Relaxed structures: RbLi2YCl6

Shear strain was applied to RbLi2YCl6 between [0001] and [1-100]. The strain is the decrease of the right angle between them, in hundredths of a radian. Indices refer to the conventional cell of the ordered crystal (R-3). Only the atoms relaxed in the strained cells.

RbLi2YCl6 (R-3), +1.8% shear strain between [0001] and [1-100], relaxed in HSE06:
{"group": "P-1", "cell": {"a": 6.595, "b": 6.596, "c": 8.684, "alpha": 111.45, "beta": 90.0, "gamma": 120.0}, "sites": [["Cl", "2i", 0.1051, 0.8837, 0.32], ["Cl", "2i", 0.2225, 0.7807, 0.6815], ["Cl", "2i", 0.4397, 0.5462, 0.3188], ["Li", "2i", 0.1741, 0.3469, 0.5188], ["Rb", "1a", 0, 0, 0], ["Y", "1f", 0.5, 0, 0.5]]}

RbLi2YCl6 (R-3), +1.8% shear strain between [0001] and [1-100], relaxed in PBEsol:
{"group": "P-1", "cell": {"a": 6.489, "b": 6.489, "c": 8.585, "alpha": 111.33, "beta": 90.0, "gamma": 120.0}, "sites": [["Cl", "2i", 0.1039, 0.5423, 0.317], ["Cl", "2i", 0.2189, 0.1163, 0.6816], ["Cl", "2i", 0.4403, 0.2204, 0.317], ["Li", "2i", 0.1705, 0.3421, 0.5117], ["Rb", "1a", 0, 0, 0], ["Y", "1f", 0.5, 0, 0.5]]}

RbLi2YCl6 (R-3), +1.8% shear strain between [0001] and [1-100], relaxed in r2SCAN:
{"group": "P-1", "cell": {"a": 6.564, "b": 6.564, "c": 8.664, "alpha": 111.39, "beta": 90.0, "gamma": 120.0}, "sites": [["Cl", "2i", 0.1047, 0.5439, 0.3175], ["Cl", "2i", 0.2203, 0.1169, 0.6811], ["Cl", "2i", 0.4413, 0.22, 0.3173], ["Li", "2i", 0.1716, 0.3443, 0.5149], ["Rb", "1a", 0, 0, 0], ["Y", "1f", 0.5, 0, 0.5]]}

RbLi2YCl6 (R-3), +3.6% shear strain between [0001] and [1-100], relaxed in HSE06:
{"group": "P-1", "cell": {"a": 6.595, "b": 6.596, "c": 8.623, "alpha": 110.74, "beta": 90.0, "gamma": 120.0}, "sites": [["Cl", "2i", 0.1065, 0.8872, 0.3209], ["Cl", "2i", 0.2213, 0.777, 0.6822], ["Cl", "2i", 0.4404, 0.5496, 0.3186], ["Li", "2i", 0.1753, 0.348, 0.5188], ["Rb", "1a", 0, 0, 0], ["Y", "1f", 0.5, 0, 0.5]]}

RbLi2YCl6 (R-3), +3.6% shear strain between [0001] and [1-100], relaxed in PBEsol:
{"group": "P-1", "cell": {"a": 6.489, "b": 6.489, "c": 8.524, "alpha": 110.62, "beta": 90.0, "gamma": 120.0}, "sites": [["Cl", "2i", 0.1067, 0.5459, 0.3167], ["Cl", "2i", 0.2167, 0.1127, 0.6806], ["Cl", "2i", 0.4428, 0.2244, 0.3164], ["Li", "2i", 0.1706, 0.3431, 0.5118], ["Rb", "1a", 0, 0, 0], ["Y", "1f", 0.5, 0, 0.5]]}

RbLi2YCl6 (R-3), +3.6% shear strain between [0001] and [1-100], relaxed in r2SCAN:
{"group": "P-1", "cell": {"a": 6.564, "b": 6.565, "c": 8.603, "alpha": 110.68, "beta": 90.0, "gamma": 120.0}, "sites": [["Cl", "2i", 0.1075, 0.5474, 0.3171], ["Cl", "2i", 0.218, 0.1132, 0.6802], ["Cl", "2i", 0.4439, 0.2239, 0.3167], ["Li", "2i", 0.1715, 0.3453, 0.515], ["Rb", "1a", 0, 0, 0], ["Y", "1f", 0.5, 0, 0.5]]}

RbLi2YCl6 (R-3), +5.4% shear strain between [0001] and [1-100], relaxed in HSE06:
{"group": "P-1", "cell": {"a": 6.595, "b": 6.597, "c": 8.562, "alpha": 110.02, "beta": 90.0, "gamma": 119.99}, "sites": [["Cl", "2i", 0.1078, 0.8905, 0.3217], ["Cl", "2i", 0.2201, 0.7733, 0.683], ["Cl", "2i", 0.4412, 0.5532, 0.3184], ["Li", "2i", 0.1765, 0.3492, 0.5189], ["Rb", "1a", 0, 0, 0], ["Y", "1f", 0.5, 0, 0.5]]}

RbLi2YCl6 (R-3), +5.4% shear strain between [0001] and [1-100], relaxed in PBEsol:
{"group": "P-1", "cell": {"a": 6.489, "b": 6.49, "c": 8.464, "alpha": 109.9, "beta": 90.0, "gamma": 119.99}, "sites": [["Cl", "2i", 0.1094, 0.5497, 0.3163], ["Cl", "2i", 0.2146, 0.1091, 0.6797], ["Cl", "2i", 0.4453, 0.2283, 0.3158], ["Li", "2i", 0.1706, 0.3442, 0.5117], ["Rb", "1a", 0, 0, 0], ["Y", "1f", 0.5, 0, 0.5]]}

RbLi2YCl6 (R-3), +5.4% shear strain between [0001] and [1-100], relaxed in r2SCAN:
{"group": "P-1", "cell": {"a": 6.564, "b": 6.566, "c": 8.543, "alpha": 109.96, "beta": 90.0, "gamma": 119.99}, "sites": [["Cl", "2i", 0.1102, 0.5509, 0.3167], ["Cl", "2i", 0.216, 0.1098, 0.6792], ["Cl", "2i", 0.4464, 0.2277, 0.3159], ["Li", "2i", 0.1716, 0.3463, 0.515], ["Rb", "1a", 0, 0, 0], ["Y", "1f", 0.5, 0, 0.5]]}
